Al2AsP (P21/m)

Al2AsP was built from GaP (Pa-3) by relaxing it anew from a structure of space group R-3m, then making a 2 + 2 superlattice of P and As (10-10) planes, then replacing Ga by Al.

Method
VASP relaxed the cell in PBE, with PBE PAW potentials (Al, P, As), a 450 eV cutoff, Gaussian smearing of 0.02 eV. That geometry also served for the hybrid HSE06@PBE (GPAW). A copy was also relaxed with the machine-learned potential PET-MAD-S 1.6.

Computing times, on virtual CPUs of a shared server
Method | k-points | One run
PBE (VASP) | 7×3×2 | not given
HSE06@PBE (GPAW) | 4×2×1 | 1.7 min on 2 CPUs
PET-MAD-S 1.6 | n/a | under 1 s on 1 CPU
One run is the wall time to compute the 16-atom cell from scratch, at fixed geometry with those k-points, plus any analysis of its bands, orbitals and charges, which differs between methods.

The formation energy's elemental references include orthorhombic P.

Structure
The crystal is monoclinic (P21/m). Its primitive cell in extended XYZ format, in Å:
16
Lattice="0 3.9735 0 6.7058 0 4.588 6.6964 0 -9.1622" pbc="T T T"
As 12.17 0 -4.523
As 5.455 1.987 1.113
As 1.248 0 0.038
As 7.935 1.987 1.099
P 5.578 0 -2.326
P 5.573 1.987 -5.674
P 7.827 0 -2.338
P 7.822 1.987 -5.686
Al 4.714 0 -4.589
Al 4.591 0 2.323
Al 4.702 1.987 -1.255
Al 11.316 1.987 -3.305
Al 8.79 0 -0.119
Al 8.697 0 -6.757
Al 2.112 1.987 -1.172
Al 8.686 1.987 -3.423

Properties
Property | PBE | HSE06@PBE | PET-MAD-S 1.6
Band gap (eV) | 0.42 | 0.93 | n/a
Formation energy (eV/atom) | −0.279 | n/a | −0.356
Volume per atom (Å³) | 22.89 | n/a | 22.45
Bulk modulus (GPa) | n/a | n/a | 73

In PBE the gap is nearly direct; the valence edge is mainly As p and Al p. The tight-binding model GFN1-xTB has no result, as it relaxes the crystal to another structure.

Stability
At 0 K, PET-MAD-S 1.6 finds no imaginary vibration in a supercell of 32 atoms.